FeNi5 (P-62m)

FeNi5 was built from MnNi5 (P-62m) by replacing Mn by Fe.

PBEsol: plane-wave DFT (our DFT code), gave the structure
PET-OMat-S: machine-learned potential, relaxed for itself
r2SCAN: meta-GGA DFT (our DFT code), relaxed for itself

Computing times, on virtual CPUs of a shared AMD EPYC server
Method | k-points | One run
PBEsol (our DFT code) | 9×9×9 | 71 s on 1 CPU
HLE17 (VASP) | 9×9×9 | not given
r2SCAN (our DFT code) | 9×9×9 | 57 s on 1 CPU
PET-OMat-S | n/a | under 1 s on 1 CPU
PBEsol+DMFT (w2dynamics) | 16×18×18 | not given
One run is the wall time to compute the 6-atom cell from scratch, at fixed geometry with those k-points, plus any analysis of its bands, orbitals and charges, which differs between methods. DMFT's k-points and times are for primitive cells, which can have fewer atoms, and one run covers its bands and all the iterations of its loop.

The density of states is a broadened average over interpolated bands, and can be 20% or more from the value at the Fermi level itself. Bulk FeNi5 was computed with parallel spins. At its relaxed geometry under PBEsol, the lower of two antiparallel starts ends about 45 meV per magnetic atom higher, and no other order was tried.

Property | Method and value
Formation energy (eV/atom) | PBEsol gives −0.040, PET-OMat-S gives −0.038, r2SCAN gives −0.045
Spin moment per atom (μB) | PBEsol gives 0.95, r2SCAN gives 1.08
Volume per atom (Å³) | PBEsol gives 10.51, PET-OMat-S gives 10.92, r2SCAN gives 10.71
Bulk modulus (GPa) | PBEsol gives 226, PET-OMat-S gives 180, r2SCAN gives 214
Density of states at E_F (states/eV per atom) | PBEsol gives 1.05, r2SCAN gives 0.92
Shear modulus (GPa) | PBEsol gives 95, PET-OMat-S gives 85, r2SCAN gives 89
Debye temperature from elasticity (K) | PBEsol gives 489, PET-OMat-S gives 465, r2SCAN gives 476
Highest phonon at Γ (cm⁻¹) | PBEsol gives 309, PET-OMat-S gives 289, r2SCAN gives 293

It has no band gap in PBEsol, and the states at the Fermi level are mainly Ni d. LDA in the program GPAW has no result, as it didn't converge within the allowed steps. Dynamical mean-field theory (PBEsol+DMFT in w2dynamics; U = 6.6 eV and J = 0.82 eV on Fe d; U = 8.5 eV and J = 0.93 eV on Ni d) describes the paramagnet at 600 K. Such results depend on U and J. The paramagnet is a bad metal, in which d electrons of Fe scatter too strongly to form quasiparticles, so it has no mass enhancement. It has unscreened d moments of up to 2.5 μB.

At 0 K, PBEsol finds no imaginary vibration at the zone centre.

The crystal is hexagonal, P-62m (No. 189), with a = 4.267 Å, c = 4.001 Å. Its sites are Fe 1a (0, 0, 0); Ni 2c (1/3, 2/3, 0), 3g (0, 0.3369, 1/2).